Relaxed structures: PbTiO3

In PbTiO3, one Pb atom in 6 was replaced by Al, In or Ba. All runs used one cell of 30 atoms, in which the atoms and the lattice relaxed.

In substituting for Pb in PbTiO3 (P4mm), 1 in 6, spin-polarized, relaxed in PBEsol:
30
Lattice="3.8333 3.8318 -4.3725 3.8333 -3.8318 -4.3725 -3.83 0 -8.7426" pbc="T T T"
Pb 3.833 0 -16.937
Ti 1.935 -1.911 -14.919
Ti 1.935 1.911 -14.919
O 1.939 -1.892 -13.17
O 1.939 1.892 -13.17
Pb 0.034 0 -12.562
In 3.806 0 -12.289
O 0.01 -1.912 -10.993
O 3.826 -1.888 -10.981
O 1.928 0 -10.966
O 5.729 0 -10.998
O 0.01 1.912 -10.993
O 3.826 1.888 -10.981
Ti 1.898 -1.936 -10.526
Ti 1.898 1.936 -10.526
O 1.909 -1.928 -8.778
O 1.909 1.928 -8.778
Pb -0.01 0 -8.195
Pb 3.848 0 -8.189
O 3.834 -1.917 -6.597
O -1.89 0 -6.609
O 1.897 0 -6.599
O 5.745 0 -6.637
O 3.834 1.917 -6.597
Ti 1.925 -1.907 -6.19
Ti 1.925 1.907 -6.19
O 1.916 -1.926 -4.436
O 1.916 1.926 -4.436
Pb -0.005 0 -3.807
O 1.924 0 -2.215

Ba substituting for Pb in PbTiO3 (P4mm), 1 in 6, relaxed in PBEsol (doubtful):
30
Lattice="3.8892 3.8854 -4.1787 3.8892 -3.8854 -4.1787 -3.8867 0 -8.3553" pbc="T T T"
Pb 3.897 0 -16.222
O 1.964 0 -14.586
Ti 1.924 -1.954 -14.302
Ti 1.924 1.954 -14.302
O 1.936 -1.954 -12.523
O 1.936 1.954 -12.523
Ba 3.908 0 -12.327
Pb -0.023 0 -12.028
O 1.922 0 -10.455
O -0.007 -1.961 -10.422
O 5.866 0 -10.43
O -0.007 1.961 -10.422
Ti 1.981 -1.916 -10.141
Ti 1.981 1.916 -10.141
O 1.958 -1.932 -8.364
O 1.958 1.932 -8.364
Pb 0.028 0 -7.852
Pb 3.862 0 -7.847
O 0.01 -1.91 -6.26
O 3.889 -1.938 -6.28
O -1.979 0 -6.252
O 1.965 0 -6.276
O 0.01 1.91 -6.26
O 3.889 1.938 -6.28
Ti 1.935 -1.96 -5.923
Ti 1.935 1.96 -5.923
O 1.947 -1.94 -4.152
O 1.947 1.94 -4.152
Pb -0.004 0 -3.696
O 1.938 0 -2.106
